Relaxed structures: EuNi2Si2

In EuNi2Si2, every Eu atom was replaced by Sc, Y or La. Each began in the structure of EuNi2Si2, and the atoms and the lattice relaxed within its symmetry.

EuNi2Si2 (I4/mmm), spin-polarized, relaxed in PBEsol (our DFT code):
{"group": "I4/mmm", "cell": {"a": 3.968, "c": 9.603}, "sites": [["Eu", "2a", 0, 0, 0], ["Ni", "4d", 0, 0.5, 0.25], ["Si", "4e", 0, 0, 0.3696]]}

EuNi2Si2 (I4/mmm), spin-polarized, relaxed in LDA+U (VASP):
{"group": "I4/mmm", "cell": {"a": 3.981, "c": 9.571}, "sites": [["Eu", "2a", 0, 0, 0], ["Ni", "4d", 0, 0.5, 0.25], ["Si", "4e", 0, 0, 0.3656]]}

EuNi2Si2 (I4/mmm), spin-polarized, relaxed in r2SCAN (our DFT code):
{"group": "I4/mmm", "cell": {"a": 4.011, "c": 9.673}, "sites": [["Eu", "2a", 0, 0, 0], ["Ni", "4d", 0, 0.5, 0.25], ["Si", "4e", 0, 0, 0.3674]]}

EuNi2Si2 (I4/mmm), spin-polarized, relaxed in HSE06 (our DFT code):
{"group": "I4/mmm", "cell": {"a": 4.053, "c": 9.663}, "sites": [["Eu", "2a", 0, 0, 0], ["Ni", "4d", 0, 0.5, 0.25], ["Si", "4e", 0, 0, 0.3628]]}

ScNi2Si2 (I4/mmm), relaxed in PBEsol (our DFT code):
{"group": "I4/mmm", "cell": {"a": 3.766, "c": 9.542}, "sites": [["Ni", "4d", 0, 0.5, 0.25], ["Sc", "2a", 0, 0, 0], ["Si", "4e", 0, 0, 0.3792]]}

ScNi2Si2 (I4/mmm), relaxed in LDA+U (VASP):
{"group": "I4/mmm", "cell": {"a": 3.741, "c": 9.461}, "sites": [["Ni", "4d", 0, 0.5, 0.25], ["Sc", "2a", 0, 0, 0], ["Si", "4e", 0, 0, 0.3788]]}

ScNi2Si2 (I4/mmm), relaxed in HSE12s (our DFT code):
{"group": "I4/mmm", "cell": {"a": 3.816, "c": 9.343}, "sites": [["Ni", "4d", 0, 0.5, 0.25], ["Sc", "2a", 0, 0, 0], ["Si", "4e", 0, 0, 0.3759]]}

YNi2Si2 (I4/mmm), relaxed in PBEsol (our DFT code):
{"group": "I4/mmm", "cell": {"a": 3.912, "c": 9.498}, "sites": [["Ni", "4d", 0, 0.5, 0.25], ["Si", "4e", 0, 0, 0.3732], ["Y", "2a", 0, 0, 0]]}

YNi2Si2 (I4/mmm), relaxed in LDA+U (VASP):
{"group": "I4/mmm", "cell": {"a": 3.887, "c": 9.417}, "sites": [["Ni", "4d", 0, 0.5, 0.25], ["Si", "4e", 0, 0, 0.3729], ["Y", "2a", 0, 0, 0]]}

YNi2Si2 (I4/mmm), relaxed in r2SCAN (our DFT code):
{"group": "I4/mmm", "cell": {"a": 3.938, "c": 9.531}, "sites": [["Ni", "4d", 0, 0.5, 0.25], ["Si", "4e", 0, 0, 0.3725], ["Y", "2a", 0, 0, 0]]}

YNi2Si2 (I4/mmm), relaxed in HSE12s (our DFT code):
{"group": "I4/mmm", "cell": {"a": 3.979, "c": 9.278}, "sites": [["Ni", "4d", 0, 0.5, 0.25], ["Si", "4e", 0, 0, 0.369], ["Y", "2a", 0, 0, 0]]}

LaNi2Si2 (I4/mmm), relaxed in LDA+U (VASP):
{"group": "I4/mmm", "cell": {"a": 4.053, "c": 9.477}, "sites": [["La", "2a", 0, 0, 0], ["Ni", "4d", 0, 0.5, 0.25], ["Si", "4e", 0, 0, 0.3658]]}

LaNi2Si2 (I4/mmm), relaxed in HSE12s (our DFT code):
{"group": "I4/mmm", "cell": {"a": 4.133, "c": 9.436}, "sites": [["La", "2a", 0, 0, 0], ["Ni", "4d", 0, 0.5, 0.25], ["Si", "4e", 0, 0, 0.3633]]}

ScNi2Si2 (I4/mmm), held on the lattice of EuNi2Si2, relaxed in PBEsol (our DFT code):
{"group": "I4/mmm", "cell": {"a": 3.968, "c": 9.603}, "sites": [["Ni", "4d", 0, 0.5, 0.25], ["Sc", "2a", 0, 0, 0], ["Si", "4e", 0, 0, 0.3741]]}

ScNi2Si2 (I4/mmm), held on the lattice of EuNi2Si2, relaxed in LDA+U (VASP):
{"group": "I4/mmm", "cell": {"a": 3.983, "c": 9.578}, "sites": [["Ni", "4d", 0, 0.5, 0.25], ["Sc", "2a", 0, 0, 0], ["Si", "4e", 0, 0, 0.3727]]}

ScNi2Si2 (I4/mmm), held on the lattice of EuNi2Si2, relaxed in r2SCAN (our DFT code):
{"group": "I4/mmm", "cell": {"a": 4.011, "c": 9.676}, "sites": [["Ni", "4d", 0, 0.5, 0.25], ["Sc", "2a", 0, 0, 0], ["Si", "4e", 0, 0, 0.3734]]}

ScNi2Si2 (I4/mmm), held on the lattice of EuNi2Si2, relaxed in HSE12s (our DFT code):
{"group": "I4/mmm", "cell": {"a": 4.14, "c": 9.6}, "sites": [["Ni", "4d", 0, 0.5, 0.25], ["Sc", "2a", 0, 0, 0], ["Si", "4e", 0, 0, 0.3669]]}
